Tetragonal HfRhCoAl from first principles

This crystal was built from TiRhCoAl (P4mm; itself made from TiCo2Al by substitution) by replacing Ti by Hf.

PBEsol: plane-wave DFT, gave the structure
MACE-MPA-0: machine-learned potential, relaxed for itself

Computing times, on virtual CPUs of a shared Intel Xeon (Granite Rapids) server
Method | k-points | One run
PBEsol | 12×12×6 | 62 s on 1 CPU
r2SCAN | 12×12×6 | 87 s on 1 CPU
MACE-MPA-0 | n/a | under 1 s on 1 CPU
One run is the wall time to compute the 4-atom cell from scratch, at fixed geometry with those k-points, plus any analysis of its bands, orbitals and charges, which differs between methods.

The properties listed below are for a state with no moment on Co. The plasma energy is the unscreened one, from the bands' slopes on the Fermi surface, which was sampled on a fine grid of its own, and not on the k-mesh. It is not the plasmon's energy, which is shifted by transitions between bands. Among metals that have been measured, Drude fits to optical data mostly come within 10% of such values for simple and noble metals. They are up to about 40% lower for transition metals and their compounds, and lower still for strongly correlated ones. The mean over directions is a root mean square, and can be far from the value in any one direction: here the values in the basal plane and along c differ by a factor of up to 1.8. Spin-orbit coupling can matter with Hf: in tests on metals with 5d elements, it lowered the plasma energy by 5% typically and 17% at most. The resistivity is only the part that phonons cause in a perfect, ordered crystal, by the Boltzmann equation with harmonic phonons and no thermal expansion. In tests, half of 39 compounds measured 1.2 to 2 times PBEsol's, in part from their defects. A third measured more, carbides often several times as much, and a few somewhat less. Spin-orbit coupling is left out, and can matter with Hf: in tests with Ta, W, Re, Ir and Pt, leaving it out put the resistivity 4 to 36% low. The mean over directions is the inverse of the mean conductivity, and is near a polycrystal's value.

The crystal is tetragonal (P4mm). Its primitive cell in extended XYZ format, in Å:
4
Lattice="3.1155 0 0 0 3.1155 0 0 0 5.8743" pbc="T T T"
Al 0 0 0.043
Hf 0 0 2.86
Co 1.558 1.558 1.413
Rh 1.558 1.558 4.496

At 0 K, PBEsol finds no imaginary vibration in a supercell of 72 atoms.

Property | Method and value
Formation energy (eV/atom) | PBEsol gives −0.715, MACE-MPA-0 gives −0.734
Volume per atom (Å³) | PBEsol gives 14.25, MACE-MPA-0 gives 14.59
Resistivity from phonons at 300 K (mean over directions), in μΩ cm | PBEsol gives 26.1
Drude plasma energy (mean over directions), in eV | PBEsol gives 3.86

It has no band gap in PBEsol, and the states at the Fermi level are mainly Co d and Rh d.